Monoclinic Cu4BeZnGe2Se6Te2 from first principles

This crystal was built from Cu2ZnSnSe3Te (Cm) by replacing Sn by Ge, then replacing 50% of the Zn by Be in an ordered pattern.

Method
Structure relaxed by r2SCAN in the program VASP. Relaxed separately: PBEsol (VASP) and the machine-learned potential PET-MAD-S 1.6.

Computing times, on virtual CPUs of a shared Intel Xeon server
Method | k-points | One run
r2SCAN (VASP) | 5×5×4 | not given
r2SCAN (GPAW) | 5×5×4 | 16 min on 8 CPUs
PBEsol (VASP) | 5×5×4 | not given
HSE06 (VASP) | 6×6×4 | not given
PET-MAD-S 1.6 | n/a | under 1 s on 1 CPU
One run is the wall time to compute the 16-atom cell from scratch, at fixed geometry with those k-points, plus any analysis of its bands, orbitals and charges, which differs between methods. HSE06 (VASP) takes its exact exchange from every second k-point along each axis.

Structure
The crystal is monoclinic (Pm). Its primitive cell in extended XYZ format, in Å:
16
Lattice="-3.9673 0 5.701 3.9922 0 5.707 0 7.8766 0" pbc="T T T"
Cu -0.017 5.84 5.715
Cu -3.928 1.798 5.711
Cu -0.017 2.037 5.715
Cu -3.928 6.079 5.711
Be -1.877 0 8.427
Zn 2.083 3.938 8.43
Se -0.072 0 9.823
Se 0.002 3.938 4.259
Se -1.966 5.984 7.094
Se 2.008 1.928 6.994
Se -1.966 1.893 7.094
Se 2.008 5.948 6.994
Ge 1.928 0 8.44
Ge 1.928 3.938 2.803
Te 0.081 0 4.217
Te 0.037 3.938 10.06

Be has 3 Se at 2.28 to 2.32 and 1 Te at 2.50 Å; Zn has 3 Se at 2.45 to 2.47 and 1 Te at 2.62 Å; Cu has 3 Se at 2.39 to 2.41 and 1 Te at 2.53 Å.

Stability
At 0 K, PET-MAD-S 1.6 finds no imaginary vibration in a supercell of 64 atoms. Its r2SCAN energy of mixing from Cu2ZnGeSe3Te and Cu2BeGeSe3Te in the Cm structure is +4 meV/atom.

Properties
Property | Method and value
Formation energy (eV/atom) | r2SCAN gives −0.362, PBEsol gives −0.271, PET-MAD-S 1.6 gives −0.370
Volume per atom (Å³) | r2SCAN gives 22.35, PBEsol gives 21.97, PET-MAD-S 1.6 gives 22.37
Bulk modulus (GPa) | PET-MAD-S 1.6 gives 61

It has no band gap in r2SCAN.